Relaxed structures: Mg3Cu8Zn

In Mg3Cu8Zn, one Cu atom in 24 (site 3 of 4) was replaced by Li, Ag or Pt. All runs used one cell of 36 atoms, in which the atoms and the lattice relaxed.

Mg3Cu8Zn (Cm), relaxed in r2SCAN:
{"group": "Cm", "cell": {"a": 8.463, "b": 4.871, "c": 8.442, "beta": 109.16}, "sites": [["Cu", "2a", 0.065, 0.5, 0.1932], ["Cu", "2a", 0.0655, 0, 0.6971], ["Cu", "2a", 0.3152, 0, 0.9451], ["Cu", "2a", 0.3152, 0.5, 0.4455], ["Cu", "4b", 0.3146, 0.2503, 0.1937], ["Cu", "4b", 0.3152, 0.2503, 0.6971], ["Mg", "2a", 0.0007, 0, 0.0011], ["Mg", "2a", 0.0054, 0.5, 0.5171], ["Mg", "2a", 0.127, 0, 0.3809], ["Zn", "2a", 0.1292, 0.5, 0.8862]]}

Mg3Cu8Zn (Cm), relaxed in PBEsol:
{"group": "Cm", "cell": {"a": 8.432, "b": 4.856, "c": 8.417, "beta": 109.2}, "sites": [["Cu", "2a", 0.0649, 0.5, 0.1932], ["Cu", "2a", 0.0655, 0, 0.6972], ["Cu", "2a", 0.3151, 0, 0.945], ["Cu", "2a", 0.3152, 0.5, 0.4455], ["Cu", "4b", 0.3145, 0.2504, 0.1935], ["Cu", "4b", 0.3153, 0.2502, 0.6972], ["Mg", "2a", 0.0006, 0, 0.001], ["Mg", "2a", 0.0055, 0.5, 0.5172], ["Mg", "2a", 0.127, 0, 0.3809], ["Zn", "2a", 0.1291, 0.5, 0.8864]]}

Li substituting for Cu (site 3 of 4) in Mg3Cu8Zn (Cm), 1 in 24, relaxed in r2SCAN:
36
Lattice="2.4289 1.4041 7.9801 -7.3371 -4.2494 0.022 7.3148 -4.2107 -0.009" pbc="T T T"
Mg 0.003 -8.426 0.026
Mg -2.468 -4.271 0.02
Cu 0.017 -2.829 0.447
Cu 4.864 -2.822 0.423
Cu -4.876 -2.825 0.453
Zn -0.011 -5.623 0.927
Zn 4.848 -5.616 0.937
Zn 2.427 -1.413 0.897
Cu -2.463 -5.657 2.428
Cu 2.421 -5.635 2.427
Cu -6.114 -3.543 2.445
Cu -3.676 -3.539 2.434
Cu -1.239 -3.534 2.415
Cu 1.205 -3.535 2.439
Cu 3.65 -3.524 2.418
Cu 6.09 -3.513 2.395
Cu -0.01 -1.414 2.417
Mg 2.439 -1.415 3.821
Mg -0.028 -5.658 3.862
Mg -2.444 -1.418 3.87
Cu -2.471 -4.248 4.438
Cu 2.427 -4.221 4.441
Cu 7.294 -4.213 4.416
Mg 2.426 -7.024 4.932
Mg -0.035 -2.853 4.925
Mg 4.858 -2.808 4.935
Cu -1.241 -4.934 6.44
Cu 1.197 -4.941 6.449
Cu 3.627 -4.947 6.448
Cu 6.07 -4.917 6.42
Cu -2.463 -2.838 6.449
Cu 7.29 -2.808 6.411
Cu 3.661 -0.712 6.446
Cu 2.432 -2.829 6.455
Li 1.192 -0.703 6.475
Mg 4.868 -2.825 7.973

Li substituting for Cu (site 3 of 4) in Mg3Cu8Zn (Cm), 1 in 24, relaxed in PBEsol:
36
Lattice="2.4236 1.399 7.9547 -7.3107 -4.2296 0.018 7.2937 -4.2001 -0.0065" pbc="T T T"
Mg 0.007 -8.398 0.023
Mg -2.457 -4.252 0.017
Cu -4.858 -2.813 0.449
Cu 0.018 -2.818 0.445
Cu 4.85 -2.814 0.424
Zn -0.009 -5.603 0.921
Zn 4.835 -5.598 0.932
Zn 2.419 -1.409 0.893
Cu -2.449 -5.634 2.417
Cu 2.418 -5.616 2.418
Cu -6.091 -3.527 2.433
Cu -3.661 -3.523 2.423
Cu -1.231 -3.52 2.406
Cu 1.205 -3.522 2.43
Cu 3.642 -3.513 2.41
Cu 6.074 -3.504 2.388
Cu -0.008 -1.409 2.409
Mg -0.022 -5.636 3.848
Mg 2.435 -1.411 3.81
Mg -2.433 -1.411 3.855
Cu -2.458 -4.231 4.421
Cu 2.425 -4.207 4.426
Cu 7.276 -4.202 4.404
Mg 2.424 -7 4.916
Mg -0.03 -2.841 4.91
Mg 4.847 -2.801 4.922
Cu -1.231 -4.914 6.418
Cu 1.199 -4.922 6.428
Cu 3.621 -4.931 6.428
Cu 6.057 -4.902 6.402
Cu -2.451 -2.825 6.427
Cu 2.428 -2.819 6.434
Cu 7.272 -2.803 6.394
Cu 3.652 -0.711 6.425
Li 1.191 -0.7 6.454
Mg 4.855 -2.815 7.948

Ag substituting for Cu (site 3 of 4) in Mg3Cu8Zn (Cm), 1 in 24, relaxed in r2SCAN:
36
Lattice="2.4667 1.3748 7.9953 -7.374 -4.2049 0.0061 7.4094 -4.266 0.0224" pbc="T T T"
Mg 0.048 -8.453 0.035
Mg 2.499 -4.255 0.017
Mg -2.452 -4.239 0.023
Cu -4.896 -2.808 0.442
Cu 4.928 -2.847 0.443
Cu 0.125 -2.887 0.498
Zn 0.022 -5.647 0.931
Zn 2.469 -1.416 0.91
Zn 4.897 -5.641 1.007
Cu 2.495 -5.672 2.45
Cu -2.441 -5.647 2.434
Cu 3.717 -3.558 2.443
Cu 6.172 -3.564 2.396
Cu -6.139 -3.515 2.421
Cu -3.676 -3.527 2.428
Cu -1.211 -3.534 2.432
Cu 0.008 -1.425 2.423
Cu 1.259 -3.556 2.486
Mg 2.483 -1.439 3.839
Mg 0.022 -5.663 3.865
Mg -2.453 -1.417 3.871
Cu -2.448 -4.237 4.442
Cu 7.341 -4.238 4.407
Cu 2.496 -4.265 4.464
Mg 0.003 -2.856 4.943
Mg 2.5 -7.064 4.956
Mg 4.927 -2.848 4.951
Cu 6.101 -4.946 6.428
Cu -2.445 -2.834 6.45
Cu 7.33 -2.818 6.417
Cu 1.261 -4.967 6.469
Cu 3.697 -5.024 6.482
Cu -1.18 -4.908 6.454
Cu 2.558 -2.915 6.5
Cu 3.796 -0.774 6.491
Ag 1.238 -0.729 6.471

Ag substituting for Cu (site 3 of 4) in Mg3Cu8Zn (Cm), 1 in 24, relaxed in PBEsol:
36
Lattice="2.4588 1.372 7.9699 -7.345 -4.1922 0.0037 7.3788 -4.2507 0.0234" pbc="T T T"
Mg 0.044 -8.429 0.032
Mg -2.441 -4.222 0.021
Mg 2.487 -4.241 0.017
Cu -4.878 -2.8 0.44
Cu 4.907 -2.835 0.444
Cu 0.123 -2.877 0.494
Zn 0.021 -5.63 0.925
Zn 2.46 -1.412 0.906
Zn 4.881 -5.623 0.996
Cu 2.485 -5.652 2.44
Cu -2.432 -5.627 2.425
Cu 6.148 -3.55 2.39
Cu -6.115 -3.504 2.41
Cu -3.662 -3.515 2.418
Cu -1.205 -3.522 2.423
Cu 3.702 -3.545 2.435
Cu 0.009 -1.419 2.414
Cu 1.254 -3.543 2.478
Mg 2.472 -1.432 3.83
Mg 0.023 -5.643 3.852
Mg -2.442 -1.412 3.856
Cu 2.487 -4.252 4.449
Cu -2.436 -4.222 4.426
Cu 7.315 -4.223 4.395
Mg 2.489 -7.043 4.942
Mg 0.006 -2.844 4.929
Mg 4.908 -2.837 4.936
Cu -1.176 -4.891 6.434
Cu 1.256 -4.949 6.448
Cu 6.078 -4.928 6.408
Cu -2.435 -2.824 6.429
Cu 7.302 -2.808 6.399
Cu 3.681 -5.005 6.462
Cu 2.546 -2.901 6.477
Cu 3.778 -0.769 6.468
Ag 1.233 -0.725 6.452

Pt substituting for Cu (site 3 of 4) in Mg3Cu8Zn (Cm), 1 in 24, relaxed in r2SCAN:
36
Lattice="2.4736 1.3779 7.9686 -7.364 -4.1853 -0.0084 7.4131 -4.2702 0.0267" pbc="T T T"
Mg 2.495 -4.245 0.02
Cu -4.906 -2.804 0.43
Cu 4.935 -2.826 0.45
Cu 0.108 -2.874 0.484
Zn 0.032 -5.67 0.917
Zn 4.942 -5.65 0.935
Zn 2.499 -1.411 0.941
Cu 2.504 -5.665 2.429
Cu -2.432 -5.622 2.422
Cu 6.176 -3.563 2.399
Cu -6.137 -3.498 2.39
Cu -3.67 -3.515 2.408
Cu -1.197 -3.519 2.425
Cu 3.721 -3.548 2.432
Cu 0.012 -1.418 2.413
Cu 1.27 -3.538 2.462
Mg 0.039 -5.629 3.845
Mg 4.951 -5.68 3.854
Mg 2.469 -1.426 3.888
Cu 2.508 -4.274 4.439
Cu -2.421 -4.212 4.419
Cu 7.356 -4.239 4.401
Mg 4.945 -2.852 4.932
Mg -4.919 -2.818 4.93
Mg 0.037 -2.803 4.951
Cu 1.277 -4.952 6.438
Cu -1.171 -4.9 6.428
Cu 6.129 -4.945 6.42
Cu -2.431 -2.818 6.42
Cu 7.352 -2.828 6.42
Pt 1.252 -0.725 6.425
Cu 3.717 -5.002 6.452
Cu 2.561 -2.897 6.458
Cu 3.791 -0.768 6.46
Mg 2.456 1.343 7.947
Mg 0.058 -2.804 7.961

Pt substituting for Cu (site 3 of 4) in Mg3Cu8Zn (Cm), 1 in 24, relaxed in PBEsol:
36
Lattice="2.4634 1.3768 7.9416 -7.3394 -4.1767 -0.0075 7.3841 -4.254 0.0239" pbc="T T T"
Mg 2.485 -4.232 0.018
Cu -4.89 -2.797 0.43
Cu 4.915 -2.815 0.447
Cu 0.105 -2.865 0.482
Zn 0.03 -5.653 0.909
Zn 4.927 -5.634 0.922
Zn 2.489 -1.406 0.933
Cu -2.426 -5.606 2.413
Cu 2.493 -5.647 2.419
Cu -6.117 -3.489 2.383
Cu -3.659 -3.506 2.4
Cu -1.195 -3.51 2.416
Cu 3.705 -3.536 2.422
Cu 6.152 -3.548 2.388
Cu 0.011 -1.413 2.404
Cu 1.263 -3.527 2.453
Mg 4.931 -5.66 3.838
Mg 0.036 -5.613 3.832
Mg 2.458 -1.42 3.874
Cu 2.496 -4.26 4.423
Cu -2.416 -4.2 4.404
Cu 7.329 -4.224 4.384
Mg -4.903 -2.811 4.915
Mg 0.034 -2.795 4.935
Mg 4.924 -2.84 4.914
Cu 3.699 -4.984 6.43
Cu -1.172 -4.885 6.406
Cu 1.267 -4.935 6.415
Cu 6.102 -4.927 6.396
Cu 2.545 -2.885 6.434
Cu -2.426 -2.81 6.399
Cu 7.322 -2.814 6.397
Cu 3.773 -0.76 6.437
Pt 1.243 -0.72 6.408
Mg 0.055 -2.796 7.934
Mg 2.447 1.343 7.921
